Relaxed structures: Co2GeSi

One point defect at a time was put into Co2GeSi: Co-on-Si antisite (next to 7 Co, 5 Ge and 1 Si); Co-on-Si antisite (next to 7 Co, 3 Ge and 3 Si); Co vacancy (next to 6 Co, 3 Ge and 4 Si). The perfect cell has 32 atoms. Its lattice was held, and the atoms relaxed.

A neutral Co-on-Si antisite (next to 7 Co, 5 Ge and 1 Si) in Co2GeSi (P21), 32-atom cell, spin-polarized, relaxed in PBEsol:
32
Lattice="-0.0104 4.4738 -4.4808 -0.0104 -4.4738 -4.4808 -8.9476 0 4.4808" pbc="T T T"
Co -0.51 0.624 -7.339
Si -1.887 -0.694 -6.031
Si -4.104 0.711 -5.181
Co -1.787 -2.804 -5.103
Co -1.856 1.53 -5.119
Co -2.819 -0.658 -3.917
Ge -0.479 2.985 -3.866
Si -4.906 -1.546 -3.759
Co -7.185 -0.621 -3.83
Ge -0.461 -1.481 -3.705
Co -0.385 0.726 -2.962
Si -7.11 1.531 -2.975
Ge -2.665 -2.885 -2.898
Co -4.978 0.634 -2.886
Ge -2.638 1.417 -2.883
Co -8.488 -1.602 -1.652
Co -8.412 2.838 -1.635
Co -4.002 2.849 -1.599
Co -4.05 -1.596 -1.534
Ge -6.3 -0.722 -1.526
Co -1.803 -0.655 -1.548
Ge -6.272 3.756 -1.525
Ge -8.604 -3.781 -0.744
Ge -8.529 0.698 -0.726
Si -4.012 0.666 -0.713
Co -6.215 -2.886 -0.613
Co -6.164 1.589 -0.614
Si -4.888 -1.542 0.731
Co -7.147 -0.647 0.663
Co -2.781 -0.649 0.684
Si -7.1 1.551 1.506
Co -4.959 0.663 1.606

A neutral Co-on-Si antisite (next to 7 Co, 3 Ge and 3 Si) in Co2GeSi (P21), 32-atom cell, spin-polarized, relaxed in PBEsol:
32
Lattice="-0.0104 4.4738 -4.4808 -0.0104 -4.4738 -4.4808 -8.9476 0 4.4808" pbc="T T T"
Co -0.548 0.625 -7.352
Si -1.873 -0.674 -6.015
Co -1.794 -2.852 -5.151
Si -4.108 0.649 -5.13
Co -1.802 1.604 -5.148
Co -4.936 -1.575 -3.77
Ge -0.414 -1.537 -3.779
Co -7.232 -0.602 -3.816
Co -2.71 -0.624 -3.848
Ge -0.436 2.943 -3.784
Ge -2.757 -2.896 -2.967
Ge -2.663 1.531 -2.954
Co -0.487 0.622 -2.874
Co -4.931 0.716 -2.873
Si -7.107 1.543 -2.946
Co -8.459 -1.631 -1.647
Ge -6.236 -0.762 -1.606
Co -8.482 2.861 -1.629
Co -3.964 2.904 -1.62
Co -3.979 -1.571 -1.496
Si -1.859 -0.682 -1.523
Ge -6.256 3.709 -1.447
Ge -8.538 -3.765 -0.733
Ge -8.544 0.682 -0.733
Si -4.104 0.792 -0.658
Co -6.276 1.499 -0.691
Co -6.198 -2.882 -0.594
Co -2.755 -0.6 0.603
Si -4.878 -1.525 0.708
Co -7.154 -0.65 0.653
Si -7.038 1.555 1.493
Co -4.976 0.592 1.634

A neutral Co vacancy (next to 6 Co, 3 Ge and 4 Si) in Co2GeSi (P21), 32-atom cell, relaxed in PBEsol:
31
Lattice="-0.0104 4.4738 -4.4808 -0.0104 -4.4738 -4.4808 -8.9476 0 4.4808" pbc="T T T"
Co -0.517 0.618 -7.348
Si -1.924 -0.67 -6.003
Si -4.04 0.655 -5.151
Co -1.809 -2.823 -5.139
Co -1.834 1.555 -5.132
Si -4.851 -1.477 -3.809
Ge -0.439 -1.52 -3.777
Co -7.178 -0.623 -3.815
Ge -0.447 2.927 -3.759
Ge -2.687 -2.933 -2.98
Ge -2.722 1.422 -2.988
Si -7.115 1.548 -2.952
Co -4.951 0.64 -2.901
Co -0.54 0.597 -2.846
Co -8.458 -1.634 -1.633
Co -3.967 -1.575 -1.629
Co -8.49 2.851 -1.612
Co -3.99 2.907 -1.57
Ge -6.278 -0.713 -1.523
Si -1.848 -0.708 -1.489
Ge -6.298 3.768 -1.528
Ge -8.54 -3.764 -0.705
Ge -8.554 0.692 -0.706
Si -4.062 0.724 -0.713
Co -6.165 -2.867 -0.596
Co -6.192 1.606 -0.619
Co -2.767 -0.642 0.606
Si -4.881 -1.512 0.708
Co -7.17 -0.624 0.675
Si -7.063 1.561 1.524
Co -4.949 0.649 1.595
